Relaxed structures: WMoSe2Te2

Superlattices of WMoSe2Te2 and WMoS2Te2 were built with (0001) interfaces. Each has n planes of Se and then n of S, and n was varied. Each stands free: its atoms and lattice relaxed, so the two kinds of layer share one in-plane lattice. The two pure crystals are given unstrained, in the same structure.

WMoSeSTe2 (P3m1), 1 + 1 superlattice, relaxed in rev-vdW-DF2 (VASP):
{"group": "P3m1", "cell": {"a": 3.381, "c": 13.332}, "sites": [["Mo", "1a", 0, 0, 0.7457], ["S", "1a", 0, 0, 0.1263], ["Se", "1b", "1/3", "2/3", 0.6233], ["Te", "1a", 0, 0, 0.3801], ["Te", "1b", "1/3", "2/3", 0.8877], ["W", "1b", "1/3", "2/3", 0.2369]]}
